Gd2Pt3Si2 (Pbam)

The starting structure is that of Sc2Pt3Si2 (Pbam), with Sc replaced by Gd.

VASP relaxed the atoms and the lattice in PBE+U, with PBE PAW potentials (Si, Gd, Pt), a 520 eV cutoff, Gaussian smearing of 0.1 eV, U = 6 eV on Gd f and 4×3×3 k-points along the computed cell's own vectors. The spins are collinear and spin–orbit coupling is left out, so no moment has an orbital part. An atom's moment is the part within a sphere round it, so the atoms' moments needn't add up to the cell's. In a test, a search of spin orders like the one below ended with antiparallel spins for three in four known antiferromagnets, and with parallel ones for seven in eight ferromagnets.

Computing times, on virtual CPUs of a shared server
Method | k-points | Work | Runs | Total CPU time
PBE+U (VASP) | 4×3×3 | 1 cell of 28 atoms, relaxed | 9 | 22 h
A total includes any relaxation, mostly from another method's geometry, and further runs for band edges, spin states, other properties or references, whose cells and meshes can differ.

The PBE+U formation energy is against the pure elements, each relaxed by the same method, and has no fitted corrections. In a test on known compounds, such values lay typically 0.05 eV per atom from measured enthalpies, and over 0.18 in one case of ten. It doesn't show whether the crystal is stable against other compounds.

The crystal is orthorhombic (Pbam). Its 28-atom cell in JSON:
{"lattice_angstrom": [[-6.7788, 0.0, 0.0], [0.0, 0.0, -8.4317], [0.0, -8.9744, 0.0]], "species": ["Si", "Si", "Si", "Si", "Si", "Si", "Si", "Si", "Gd", "Gd", "Gd", "Gd", "Gd", "Gd", "Gd", "Gd", "Pt", "Pt", "Pt", "Pt", "Pt", "Pt", "Pt", "Pt", "Pt", "Pt", "Pt", "Pt"], "fractional": [[0.4265, 0.75, 0.6408], [0.5735, 0.75, 0.3592], [0.9265, 0.75, 0.8592], [0.0735, 0.75, 0.1408], [0.4265, 0.25, 0.6408], [0.5735, 0.25, 0.3592], [0.9265, 0.25, 0.8592], [0.0735, 0.25, 0.1408], [0.1125, 0.0, 0.6706], [0.8875, 0.0, 0.3294], [0.6125, 0.0, 0.8294], [0.3875, 0.0, 0.1706], [0.1125, 0.5, 0.6706], [0.8875, 0.5, 0.3294], [0.6125, 0.5, 0.8294], [0.3875, 0.5, 0.1706], [0.3021, 0.75, 0.908], [0.6979, 0.75, 0.092], [0.8021, 0.75, 0.592], [0.1979, 0.75, 0.408], [0.5, 0.0, 0.5], [0.0, 0.0, 0.0], [0.3021, 0.25, 0.908], [0.6979, 0.25, 0.092], [0.8021, 0.25, 0.592], [0.1979, 0.25, 0.408], [0.5, 0.5, 0.5], [0.0, 0.5, 0.0]]}

Spin moments in μB, in the same order of atoms:
PBE+U: 0.00 0.00 0.00 0.00 0.00 0.00 0.00 0.00 6.89 6.89 6.89 6.89 −6.89 −6.89 −6.89 −6.89 0.00 0.00 0.00 0.00 0.00 0.00 0.00 0.00 0.00 0.00 0.00 0.00

Net spin moment of the 28-atom cell: PBE+U gives 0.00 μB
Formation energy: PBE+U gives −1.149 eV/atom
Volume: PBE+U gives 18.32 Å³ per atom

In PBE+U the state given has antiparallel spins that cancel, and no gap or one of under 0.1 eV. Its spins started with sizes of 7 μB on Gd. The cell was doubled to hold this order. The crystal was first relaxed from a start with parallel spins, and two other patterns of signs were then tried at that geometry. The lower lay 2 meV per atom of Gd below the first state, so it was relaxed in its turn and is the one given. The first had parallel spins, with a net moment of 56.32 μB for this cell. So small a difference leaves the true order open. The relaxation kept the symmetry of the atoms and their starting spins. Any distortions of under 0.02 Å were then averaged out.